Relaxed structures: Sb4SeTe5

In a sheet of Sb4SeTe5, one Sb atom in 8 (next to 2 Se and 4 Te) was replaced by Si or Sn. All runs used one cell of 20 atoms, in which the atoms and the in-plane lattice relaxed.

Si substituting for Sb (next to 2 Se and 4 Te) in a sheet of Sb4SeTe5, 1 in 8, spin-polarized, relaxed in PBE (VASP):
20
Lattice="0 -8.4543 0 7.3118 4.2271 0 0 0 20.3696" pbc="T T F"
Te 6.157 -2.114 6.517
Te 6.112 2.114 6.455
Te 2.418 -4.232 6.644
Te 2.418 0.005 6.644
Sb 4.933 -4.228 8.238
Sb 4.933 0.001 8.238
Sb 1.194 -6.341 8.432
Sb 1.156 -2.114 8.36
Te 3.666 -2.114 10.169
Se 7.289 0.05 10.232
Se 7.289 4.178 10.232
Te 3.774 2.114 10.261
Sb 6.17 -2.114 12.043
Sb 2.364 -4.235 12.119
Sb 2.364 0.008 12.119
Si 6.073 2.114 12.077
Te 4.974 -4.382 13.646
Te 4.974 0.155 13.646
Te 0.956 -2.114 13.731
Te 1.217 -6.341 13.89

Sn substituting for Sb (next to 2 Se and 4 Te) in a sheet of Sb4SeTe5, 1 in 8, spin-polarized, relaxed in PBE (VASP):
20
Lattice="0 -8.5465 0 7.3819 4.2733 0 0 0 20.3696" pbc="T T F"
Te 6.133 -2.137 6.487
Te 6.164 2.137 6.489
Te 2.448 -4.259 6.622
Te 2.448 -0.014 6.622
Sb 4.969 -4.281 8.249
Sb 4.969 0.008 8.249
Sb 1.188 -6.41 8.263
Sb 1.154 -2.137 8.369
Te 3.688 -6.41 10.185
Te 3.697 -2.137 10.188
Se 7.38 0.034 10.174
Se 7.38 4.24 10.174
Sn 6.226 2.137 11.97
Sb 6.191 -2.137 12.089
Sb 2.425 -4.263 12.16
Sb 2.425 -0.011 12.16
Te 4.934 -4.254 13.743
Te 4.934 -0.019 13.743
Te 1.232 -6.41 13.901
Te 1.217 -2.137 13.863
